HfTaS2Se2 (C2/m)

The starting structure is that of HfSe2 (P-3m1), with 1/2 of the Se replaced by S and 1/2 of the Hf replaced by Ta in one ordered arrangement.

How was it computed?
Structure relaxed by r2SCAN+D3(BJ) in our DFT code. Also run on that structure: the hybrid HSE06+D3(BJ) (our DFT code). Relaxed separately: rVV10 (our DFT code).

Computing times, on virtual CPUs of a shared AMD EPYC server
Method | k-points | One run
r2SCAN+D3(BJ) (our DFT code) | 10×7×10 | 2.2 min on 1 CPU
r2SCAN+D3(BJ) (VASP) | 10×7×10 | not given
rVV10 (our DFT code) | 10×7×10 | 73 s on 1 CPU
MS0 (VASP) | 10×7×10 | not given
r2SCAN+rVV10+SOC (our DFT code) | 10×7×10 | 94 s on 4 CPUs
HSE06+D3(BJ) (our DFT code) | 10×7×10 | 83 s on 12 CPUs
HISS (our DFT code) | 10×7×10 | 66 s on 12 CPUs
One run is the wall time to compute the 6-atom cell from scratch, at fixed geometry with those k-points, plus any analysis of its bands, orbitals and charges, which differs between methods.

The formation energy's elemental references include the S8 molecule. HSE06+D3(BJ) tends to make a metal's bands too wide and its moments too large, so a GGA is often nearer to measurement. The density of states is a broadened average over interpolated bands, and can be 20% or more from the value at the Fermi level itself. The k-mesh alone can make changes of about 3% in the density of states, so its trend here is hardly resolved.

Where are the atoms?
data_HfTaS2Se2
_symmetry_space_group_name_H-M 'C2/m'
_symmetry_Int_Tables_number 12
_cell_length_a 13.587
_cell_length_b 3.533
_cell_length_c 6.153
_cell_angle_alpha 90
_cell_angle_beta 115.16
_cell_angle_gamma 90
loop_
_atom_site_label
_atom_site_fract_x
_atom_site_fract_y
_atom_site_fract_z
S1 0.617 0 0.2711
Se1 0.1339 0 0.7997
Hf1 0 0.5 0.5
Ta1 0 0 0

What does the calculation predict?
Formation energy (eV/atom): r2SCAN+D3(BJ) gives −1.359, rVV10 gives −1.169
Volume per atom (Å³): r2SCAN+D3(BJ) gives 22.28, rVV10 gives 22.88
Bulk modulus (GPa): rVV10 gives 40
Density of states at E_F (states/eV per atom): r2SCAN+D3(BJ) gives 0.37, HSE06+D3(BJ) gives 0.30, rVV10 gives 0.40
Shear modulus (GPa): rVV10 gives 27

It has no band gap in r2SCAN+D3(BJ). It has none in HSE06+D3(BJ) or HISS either.

What is known of its stability?
At 0 K, rVV10 finds no imaginary vibration at the zone centre.